Relaxed structures: Au5Ag4In3

One point defect at a time was put into Au5Ag4In3: Au-on-Ag antisite (next to 3 Ag, 6 Au and 3 In); In vacancy (next to 3 Ag, 3 Au and 6 In); In vacancy (next to 3 Ag, 5 Au and 4 In). The perfect cell has 36 atoms. Its lattice was held, and the atoms relaxed.

Au5Ag4In3 (Cm), relaxed in r2SCAN:
{"group": "Cm", "cell": {"a": 14.149, "b": 3.401, "c": 10.62, "beta": 117.35}, "sites": [["Ag", "2a", 0.1247, 0, 0.6164], ["Ag", "2a", 0.3544, 0.5, 0.3434], ["Ag", "2a", 0.4322, 0.5, 0.1367], ["Ag", "2a", 0.4476, 0, 0.5833], ["Au", "2a", 0.0305, 0.5, 0.375], ["Au", "2a", 0.2135, 0, 0.4142], ["Au", "2a", 0.2466, 0, 0.0909], ["Au", "2a", 0.3105, 0.5, 0.6542], ["Au", "2a", 0.4272, 0, 0.9126], ["In", "2a", 0.0474, 0, 0.8354], ["In", "2a", 0.1187, 0.5, 0.1694], ["In", "2a", 0.2466, 0.5, 0.8686]]}

Au5Ag4In3 (Cm), relaxed in PBEsol:
{"group": "Cm", "cell": {"a": 14.05, "b": 3.34, "c": 10.543, "beta": 117.5}, "sites": [["Ag", "2a", 0.1261, 0, 0.6168], ["Ag", "2a", 0.3545, 0.5, 0.3445], ["Ag", "2a", 0.4323, 0.5, 0.1358], ["Ag", "2a", 0.4492, 0, 0.585], ["Au", "2a", 0.0308, 0.5, 0.375], ["Au", "2a", 0.2133, 0, 0.4133], ["Au", "2a", 0.2494, 0, 0.0944], ["Au", "2a", 0.3113, 0.5, 0.6539], ["Au", "2a", 0.4236, 0, 0.9096], ["In", "2a", 0.0482, 0, 0.8372], ["In", "2a", 0.1169, 0.5, 0.167], ["In", "2a", 0.2444, 0.5, 0.8675]]}

A neutral Au-on-Ag antisite (next to 3 Ag, 6 Au and 3 In) in Au5Ag4In3 (Cm), 36-atom cell, relaxed in r2SCAN:
36
Lattice="-7.0742 -5.1022 0.0654 -7.0742 5.1022 0.0654 4.7922 0 -9.4771" pbc="T T T"
Au 0.765 -1.656 -8.568
Au 0.742 1.701 -8.572
Au -6.309 -0.045 -8.503
Ag 3.18 0.055 -8.159
Au -3.913 1.701 -8.167
Ag -3.894 -1.756 -8.094
In -1.397 -3.401 -7.815
In -1.446 0.024 -7.824
In -1.446 3.377 -7.824
Ag 1.1 0.019 -6.183
Ag -6.016 1.701 -6.162
Ag -5.974 -1.719 -6.118
Au -3.663 0.031 -5.897
Au -3.663 3.37 -5.897
Au -3.615 -3.401 -5.813
Au -1.248 -1.662 -5.522
Au -8.322 -0.039 -5.456
Au -1.211 1.701 -5.48
Ag -5.833 0.026 -3.887
Ag -5.833 3.376 -3.887
Ag -5.779 -3.401 -3.844
Ag -3.47 -1.627 -3.6
Ag -3.471 1.701 -3.59
Ag -10.544 -0.074 -3.535
Au -8.078 -1.707 -3.169
Au -1.004 0.006 -3.234
Au -8.134 1.701 -3.212
In -5.589 -1.686 -1.493
In -5.639 1.701 -1.502
In -12.663 -0.015 -1.428
In -2.953 0.024 -1.202
In -10.037 1.701 -1.167
In -10.028 -1.725 -1.136
Au -7.652 -3.401 -0.755
Au -7.689 -0.033 -0.771
Au -7.689 3.434 -0.771

A neutral Au-on-Ag antisite (next to 3 Ag, 6 Au and 3 In) in Au5Ag4In3 (Cm), 36-atom cell, relaxed in PBEsol:
36
Lattice="-7.0248 -5.0094 0.0737 -7.0248 5.0094 0.0737 4.7706 0 -9.4017" pbc="T T T"
Au 0.795 -1.632 -8.469
Au 0.774 1.67 -8.47
Au -6.23 -0.038 -8.395
Ag 3.173 0.045 -8.103
Au -3.874 1.67 -8.09
Ag -3.852 -1.715 -8.03
In -1.391 -3.34 -7.764
In -1.433 0.017 -7.775
In -1.433 3.323 -7.775
Ag -5.929 -1.688 -6.054
Ag 1.096 0.018 -6.128
Ag -5.965 1.67 -6.085
Au -3.579 -3.34 -5.766
Au -3.619 0.023 -5.835
Au -3.619 3.317 -5.835
Au -1.224 -1.636 -5.474
Au -8.249 -0.033 -5.4
Au -1.202 1.67 -5.445
Ag -5.728 -3.34 -3.799
Ag -5.771 0.017 -3.832
Ag -5.771 3.323 -3.832
Ag -3.424 -1.61 -3.557
Ag -3.427 1.67 -3.553
Ag -10.449 -0.06 -3.483
Au -0.983 0.008 -3.208
Au -8.05 1.67 -3.169
Au -8.008 -1.678 -3.135
In -5.555 -1.656 -1.46
In -5.591 1.67 -1.467
In -12.579 -0.014 -1.386
In -2.957 0.022 -1.2
In -9.996 1.67 -1.161
In -9.982 -1.691 -1.126
Au -7.639 -3.34 -0.76
Au -7.677 -0.024 -0.777
Au -7.677 3.363 -0.777

A neutral In vacancy (next to 3 Ag, 5 Au and 4 In) in Au5Ag4In3 (Cm), 36-atom cell, relaxed in r2SCAN:
35
Lattice="-7.0742 -5.1022 0.0654 -7.0742 5.1022 0.0654 4.7922 0 -9.4771" pbc="T T T"
Au 0.749 -1.63 -8.574
Au -6.25 0 -8.56
Au 0.749 1.63 -8.574
Ag 3.095 0 -8.38
Ag -3.883 -1.772 -8.101
Ag -3.883 1.772 -8.101
In -1.417 -3.437 -7.85
In -1.417 3.437 -7.85
In -1.449 0 -7.794
Ag -5.973 -1.717 -6.151
Ag 1.057 0 -6.193
Ag -5.973 1.717 -6.151
Au -3.665 -3.505 -5.88
Au -3.641 0 -5.879
Au -3.665 3.505 -5.88
Au -1.267 -1.746 -5.495
Au -1.267 1.746 -5.495
Au -8.274 0 -5.429
Ag -5.83 -3.373 -3.851
Ag -5.793 0 -3.883
Ag -5.83 3.373 -3.851
Ag -3.441 -1.664 -3.584
Ag -3.441 1.664 -3.584
Ag -10.55 0 -3.463
Au -1.069 0 -3.208
Au -8.112 -1.678 -3.148
Au -8.112 1.678 -3.148
In -5.542 -1.585 -1.479
In -5.542 1.585 -1.479
In -12.654 0 -1.432
In -10.047 -1.848 -1.115
In -10.047 1.848 -1.115
Au -7.655 -3.406 -0.833
Au -7.655 3.406 -0.833
Au -7.757 0 -0.716

A neutral In vacancy (next to 3 Ag, 5 Au and 4 In) in Au5Ag4In3 (Cm), 36-atom cell, relaxed in PBEsol:
35
Lattice="-7.0248 -5.0094 0.0737 -7.0248 5.0094 0.0737 4.7706 0 -9.4017" pbc="T T T"
Au 0.789 -1.57 -8.505
Au 0.789 1.57 -8.505
Au -6.166 0 -8.443
Ag 3.133 0 -8.259
Ag -3.843 -1.749 -8.031
Ag -3.843 1.749 -8.031
In -1.388 -3.361 -7.805
In -1.388 3.361 -7.805
In -1.45 0 -7.744
Ag -5.935 -1.708 -6.099
Ag 1.05 0 -6.136
Ag -5.935 1.708 -6.099
Au -3.616 -3.433 -5.804
Au -3.618 0 -5.823
Au -3.616 3.433 -5.804
Au -1.254 -1.709 -5.446
Au -8.211 0 -5.385
Au -1.254 1.709 -5.446
Ag -5.745 0 -3.856
Ag -5.779 -3.328 -3.802
Ag -5.779 3.328 -3.802
Ag -3.413 -1.637 -3.54
Ag -3.413 1.637 -3.54
Ag -10.448 0 -3.403
Au -1.065 0 -3.188
Au -8.033 -1.65 -3.113
Au -8.033 1.65 -3.113
In -5.514 -1.567 -1.461
In -5.514 1.567 -1.461
In -12.56 0 -1.385
In -9.994 -1.81 -1.104
In -9.994 1.81 -1.104
Au -7.651 -3.365 -0.827
Au -7.651 3.365 -0.827
Au -7.737 0 -0.722
